Relaxed structures: CH4N2O

In CH4N2O at 0.5 GPa, every O atom was replaced by S or Te. Each began in the structure of CH4N2O, and the atoms and the lattice relaxed at 0.5 GPa within its symmetry.

CH4N2O (P21212), at 0.5 GPa, relaxed in LDA (VASP):
{"group": "P2_12_12", "cell": {"a": 3.703, "b": 6.829, "c": 4.566}, "sites": [["C", "2b", 0, 0.5, 0.8536], ["H", "4c", 0.1662, 0.6341, 0.4775], ["H", "4c", 0.2367, 0.2662, 0.1983], ["N", "4c", 0.1389, 0.6488, 0.7011], ["O", "2b", 0, 0.5, 0.1327]]}

CH4N2O (P21212), at 0.5 GPa, relaxed in r2SCAN+rVV10 (our DFT code):
{"group": "P2_12_12", "cell": {"a": 3.608, "b": 7.288, "c": 4.672}, "sites": [["C", "2b", 0, 0.5, 0.8625], ["H", "4c", 0.1618, 0.6307, 0.4962], ["H", "4c", 0.2477, 0.2499, 0.1901], ["N", "4c", 0.1233, 0.6445, 0.7099], ["O", "2b", 0, 0.5, 0.1312]]}

CH4N2O (P21212), at 0.5 GPa, relaxed in HSE06+D3 (VASP) (doubtful: it relaxed to a cell whose proportions differ from the given one's by over 8%):
{"group": "P2_12_12", "cell": {"a": 3.922, "b": 6.976, "c": 4.697}, "sites": [["C", "2b", 0, 0.5, 0.851], ["H", "4c", 0.1674, 0.6303, 0.4884], ["H", "4c", 0.2435, 0.2533, 0.1994], ["N", "4c", 0.1358, 0.6444, 0.7008], ["O", "2b", 0, 0.5, 0.119]]}

CH4N2S (P21212), at 0.5 GPa, relaxed in r2SCAN+D3(BJ) (our DFT code) (doubtful):
{"group": "P2_12_12", "cell": {"a": 3.867, "b": 7.743, "c": 5.45}, "sites": [["C", "2b", 0, 0.5, 0.8026], ["H", "4c", 0.1649, 0.6286, 0.4944], ["H", "4c", 0.236, 0.7332, 0.7734], ["N", "4c", 0.1281, 0.6339, 0.6785], ["S", "2b", 0, 0.5, 0.1142]]}

CH4N2S (P21212), at 0.5 GPa, relaxed in rVV10 (our DFT code):
{"group": "P2_12_12", "cell": {"a": 3.876, "b": 7.77, "c": 5.465}, "sites": [["C", "2b", 0, 0.5, 0.8038], ["H", "4c", 0.1708, 0.6287, 0.4942], ["H", "4c", 0.2399, 0.7342, 0.7745], ["N", "4c", 0.1296, 0.6346, 0.6792], ["S", "2b", 0, 0.5, 0.1175]]}

CH4N2S (P21212), at 0.5 GPa, relaxed in LDA (VASP):
{"group": "P2_12_12", "cell": {"a": 3.759, "b": 7.515, "c": 5.304}, "sites": [["C", "2b", 0, 0.5, 0.798], ["H", "4c", 0.1715, 0.6334, 0.4799], ["H", "4c", 0.2442, 0.7429, 0.7728], ["N", "4c", 0.1349, 0.6374, 0.673], ["S", "2b", 0, 0.5, 0.1184]]}

CH4N2S (P21212), at 0.5 GPa, relaxed in r2SCAN+rVV10 (our DFT code):
{"group": "P2_12_12", "cell": {"a": 3.843, "b": 7.747, "c": 5.448}, "sites": [["C", "2b", 0, 0.5, 0.8017], ["H", "4c", 0.1658, 0.6288, 0.4933], ["H", "4c", 0.2369, 0.7334, 0.7729], ["N", "4c", 0.1288, 0.634, 0.6776], ["S", "2b", 0, 0.5, 0.1137]]}

CH4N2S (P21212), at 0.5 GPa, relaxed in HSE06+D3 (VASP):
{"group": "P2_12_12", "cell": {"a": 3.914, "b": 7.773, "c": 5.45}, "sites": [["C", "2b", 0, 0.5, 0.8103], ["H", "4c", 0.1622, 0.6275, 0.5022], ["H", "4c", 0.2347, 0.7319, 0.7799], ["N", "4c", 0.1309, 0.6319, 0.6865], ["S", "2b", 0, 0.5, 0.1205]]}

CH4N2Te (P21212), at 0.5 GPa, relaxed in r2SCAN+D3(BJ) (our DFT code) (doubtful):
{"group": "P2_12_12", "cell": {"a": 4.354, "b": 8.003, "c": 6.072}, "sites": [["C", "2b", 0, 0.5, 0.7749], ["H", "4c", 0.1378, 0.6308, 0.5005], ["H", "4c", 0.2056, 0.7267, 0.7539], ["N", "4c", 0.1139, 0.6298, 0.6671], ["Te", "2b", 0, 0.5, 0.117]]}

CH4N2Te (P21212), at 0.5 GPa, relaxed in rVV10 (our DFT code):
{"group": "P2_12_12", "cell": {"a": 4.317, "b": 8.038, "c": 6.096}, "sites": [["C", "2b", 0, 0.5, 0.773], ["H", "4c", 0.1513, 0.6293, 0.4978], ["H", "4c", 0.22, 0.725, 0.7526], ["N", "4c", 0.1228, 0.6287, 0.6651], ["Te", "2b", 0, 0.5, 0.1185]]}

CH4N2Te (P21212), at 0.5 GPa, relaxed in LDA (VASP):
{"group": "P2_12_12", "cell": {"a": 4.231, "b": 7.674, "c": 5.907}, "sites": [["C", "2b", 0, 0.5, 0.7594], ["H", "4c", 0.1427, 0.64, 0.4775], ["H", "4c", 0.2051, 0.7399, 0.7454], ["N", "4c", 0.111, 0.6376, 0.6515], ["Te", "2b", 0, 0.5, 0.1108]]}

CH4N2Te (P21212), at 0.5 GPa, relaxed in r2SCAN+rVV10 (our DFT code):
{"group": "P2_12_12", "cell": {"a": 4.332, "b": 7.985, "c": 6.065}, "sites": [["C", "2b", 0, 0.5, 0.7722], ["H", "4c", 0.1394, 0.6313, 0.4975], ["H", "4c", 0.2057, 0.7275, 0.7518], ["N", "4c", 0.1139, 0.6304, 0.6644], ["Te", "2b", 0, 0.5, 0.1148]]}

CH4N2Te (P21212), at 0.5 GPa, relaxed in HSE06+D3 (VASP):
{"group": "P2_12_12", "cell": {"a": 4.39, "b": 8.055, "c": 6.076}, "sites": [["C", "2b", 0, 0.5, 0.7811], ["H", "4c", 0.1487, 0.6259, 0.5073], ["H", "4c", 0.2239, 0.7195, 0.7594], ["N", "4c", 0.128, 0.6244, 0.6738], ["Te", "2b", 0, 0.5, 0.1225]]}
